La2AsBi (Fd-3m)

La2AsBi was modelled from La2AsBi (R-3m) by rearranging the As and Bi atoms into a pattern of space group Fd-3m.

How was it computed?
r2SCAN: meta-GGA DFT (VASP), gave the structure
PBEsol: plane-wave DFT (VASP), relaxed for itself
PET-OMAD-S: machine-learned potential, relaxed for itself

Computing times, on virtual CPUs of a shared Intel Xeon server
Method | k-points | One run
r2SCAN (VASP) | 5×5×5 | 4 min on 16 CPUs
PBEsol (VASP) | 5×5×5 | 4.8 min on 8 CPUs
PET-OMAD-S | n/a | under 1 s on 1 CPU
One run is the wall time to compute the 16-atom cell from scratch, at fixed geometry with those k-points, plus any analysis of its bands, orbitals and charges, which differs between methods.

What does the calculation predict?
Formation energy (eV/atom): r2SCAN gives −1.566, PBEsol gives −1.283, PET-OMAD-S gives −1.124
Volume per atom (Å³): r2SCAN gives 33.11, PBEsol gives 31.66, PET-OMAD-S gives 32.27
Bulk modulus (GPa): PET-OMAD-S gives 50

It has no band gap in r2SCAN.

What is known of its stability?
At 0 K, PET-OMAD-S finds no imaginary vibration at the zone centre.

Where are the atoms?
The crystal is cubic (Fd-3m). Its primitive cell in extended XYZ format, in Å:
16
Lattice="-4.5629 7.8528 0.0362 -4.519 -7.8781 0.0355 4.6069 -2.6093 7.3794" pbc="T T T"
As 2.303 -1.305 3.69
As 0.044 -5.244 3.707
As 0.022 2.622 3.708
As -2.281 3.926 0.018
Bi -2.238 -1.317 3.726
Bi 0 0 0
Bi -2.26 -3.939 0.018
Bi -4.541 -0.013 0.036
La 0.155 0.065 5.515
La -2.216 -4.068 5.534
La -2.239 3.926 5.443
La -0.047 -7.801 5.516
La -4.429 5.167 1.935
La -2.236 -6.561 2.009
La -2.26 1.434 1.918
La -4.63 -2.699 1.936